Monoclinic MgBi2S6 from first principles

MgBi2S6 was derived from MgV2O6 (C2/m) by replacing O by S, then replacing V by Bi.

How was it computed?
We optimised the atoms and lattice with plane-wave PBEsol in our DFT code, keeping the symmetry. We then ran the hybrid HSE06 (VASP) on the result. For comparison we relaxed it with the machine-learned potential MACE-MPA-0.

Computing times, on virtual CPUs of a shared Intel Xeon server
Method | k-points | One run
PBEsol (our DFT code) | 6×6×3 | 43 s on 1 CPU
r2SCAN (our DFT code) | 6×6×3 | 57 s on 1 CPU
MS0 (VASP) | 6×6×3 | not given
B1WC (VASP) | 4×4×2 | not given
HSE06 (VASP) | 4×4×2 | not given
MACE-MPA-0 | n/a | under 1 s on 1 CPU
One run is the wall time to compute the 9-atom cell from scratch, at fixed geometry with those k-points, plus any analysis of its bands, orbitals and charges, which differs between methods.

An atom moved by 1.0 Å as the cell relaxed, so its bonds may not be those that it was built with. The cell's proportions changed by 23% as it relaxed. Spin-orbit coupling is left out of the properties listed below, though the crystal holds Bi. The formation energy's elemental references include the S8 molecule.

Where are the atoms?
The crystal is monoclinic (C2/m). Its primitive cell in extended XYZ format, in Å:
9
Lattice="-1.9734 -6.5759 0.3669 1.9734 -6.5759 0.3669 0 1.267 8.2681" pbc="T T T"
S 0 -12.1 6.546
S 0 0.216 2.456
S 0 -1.679 3.189
S 0 -10.206 5.813
S 0 -4.795 0.366
S 0 -7.089 8.636
Mg 0 0 0
Bi 0 -2.047 6.555
Bi 0 -9.837 2.447

What does the calculation predict?
Property | PBEsol | HSE06 | MACE-MPA-0
Band gap (eV) | 0.43 | 1.25 | n/a
Formation energy (eV/atom) | −0.413 | n/a | −0.356
Volume per atom (Å³) | 24.05 | n/a | 24.71
Harmonic-mean hole mass (m_e) | 1.25 | n/a | n/a
Highest TO phonon at Γ (cm⁻¹) | 509 | n/a | 491

In PBEsol the gap is indirect; the valence edge is mainly S p; the conduction edge is mainly Bi p and S p.

What is known of its stability?
At 0 K, PBEsol finds it unstable, with imaginary vibration at the zone centre (down to 33i cm⁻¹).